Relaxed structures: WTiGe2

A uniaxial stress strained WTiGe2 along [001]. Positive strain is tensile. Indices refer to the conventional cell of the ordered crystal (Pmm2). On the hexagonal axes of the simpler crystal in which Ti and W aren't told apart, [001] is of the type <10-10>. The atoms and the rest of the lattice relaxed, so that the only stress is the imposed one.

WTiGe2 (Pmm2), relaxed in r2SCAN (VASP):
{"group": "Pmm2", "cell": {"a": 3.129, "b": 4.078, "c": 4.911}, "sites": [["Ge", "1b", 0, 0.5, 0.6319], ["Ge", "1d", 0.5, 0.5, 0.1233], ["Ti", "1c", 0.5, 0, 0.4729], ["W", "1a", 0, 0, 0.9749]]}

WTiGe2 (Pmm2), relaxed in PBEsol (VASP):
{"group": "Pmm2", "cell": {"a": 3.085, "b": 4.075, "c": 4.896}, "sites": [["Ge", "1b", 0, 0.5, 0.6304], ["Ge", "1d", 0.5, 0.5, 0.1261], ["Ti", "1c", 0.5, 0, 0.4728], ["W", "1a", 0, 0, 0.9738]]}

WTiGe2 (Pmm2), -0.75% uniaxial strain along [001], relaxed in r2SCAN (VASP):
{"group": "Pmm2", "cell": {"a": 3.136, "b": 4.087, "c": 4.874}, "sites": [["Ge", "1b", 0, 0.5, 0.6312], ["Ge", "1d", 0.5, 0.5, 0.1228], ["Ti", "1c", 0.5, 0, 0.4737], ["W", "1a", 0, 0, 0.9754]]}

WTiGe2 (Pmm2), -0.75% uniaxial strain along [001], relaxed in PBEsol (VASP):
{"group": "Pmm2", "cell": {"a": 3.092, "b": 4.084, "c": 4.86}, "sites": [["Ge", "1b", 0, 0.5, 0.6296], ["Ge", "1d", 0.5, 0.5, 0.1255], ["Ti", "1c", 0.5, 0, 0.4734], ["W", "1a", 0, 0, 0.9744]]}

WTiGe2 (Pmm2), -1.5% uniaxial strain along [001], relaxed in r2SCAN (VASP):
{"group": "Pmm2", "cell": {"a": 3.144, "b": 4.096, "c": 4.837}, "sites": [["Ge", "1b", 0, 0.5, 0.6303], ["Ge", "1d", 0.5, 0.5, 0.1224], ["Ti", "1c", 0.5, 0, 0.4744], ["W", "1a", 0, 0, 0.9759]]}

WTiGe2 (Pmm2), -1.5% uniaxial strain along [001], relaxed in PBEsol (VASP):
{"group": "Pmm2", "cell": {"a": 3.1, "b": 4.093, "c": 4.823}, "sites": [["Ge", "1b", 0, 0.5, 0.6288], ["Ge", "1d", 0.5, 0.5, 0.1249], ["Ti", "1c", 0.5, 0, 0.4741], ["W", "1a", 0, 0, 0.9751]]}

WTiGe2 (Pmm2), -2.25% uniaxial strain along [001], relaxed in r2SCAN (VASP):
{"group": "Pmm2", "cell": {"a": 3.153, "b": 4.103, "c": 4.8}, "sites": [["Ge", "1b", 0, 0.5, 0.6293], ["Ge", "1d", 0.5, 0.5, 0.1219], ["Ti", "1c", 0.5, 0, 0.4753], ["W", "1a", 0, 0, 0.9765]]}

WTiGe2 (Pmm2), -2.25% uniaxial strain along [001], relaxed in PBEsol (VASP):
{"group": "Pmm2", "cell": {"a": 3.11, "b": 4.099, "c": 4.786}, "sites": [["Ge", "1b", 0, 0.5, 0.6277], ["Ge", "1d", 0.5, 0.5, 0.1242], ["Ti", "1c", 0.5, 0, 0.4751], ["W", "1a", 0, 0, 0.9759]]}

WTiGe2 (Pmm2), -2.25% uniaxial strain along [001], other dimensions held, relaxed in r2SCAN (VASP):
{"group": "Pmm2", "cell": {"a": 3.128, "b": 4.079, "c": 4.8}, "sites": [["Ge", "1b", 0, 0.5, 0.6287], ["Ge", "1d", 0.5, 0.5, 0.1225], ["Ti", "1c", 0.5, 0, 0.4754], ["W", "1a", 0, 0, 0.9765]]}

WTiGe2 (Pmm2), -2.25% uniaxial strain along [001], other dimensions held, relaxed in PBEsol (VASP):
{"group": "Pmm2", "cell": {"a": 3.085, "b": 4.076, "c": 4.786}, "sites": [["Ge", "1b", 0, 0.5, 0.6273], ["Ge", "1d", 0.5, 0.5, 0.1249], ["Ti", "1c", 0.5, 0, 0.4751], ["W", "1a", 0, 0, 0.9757]]}
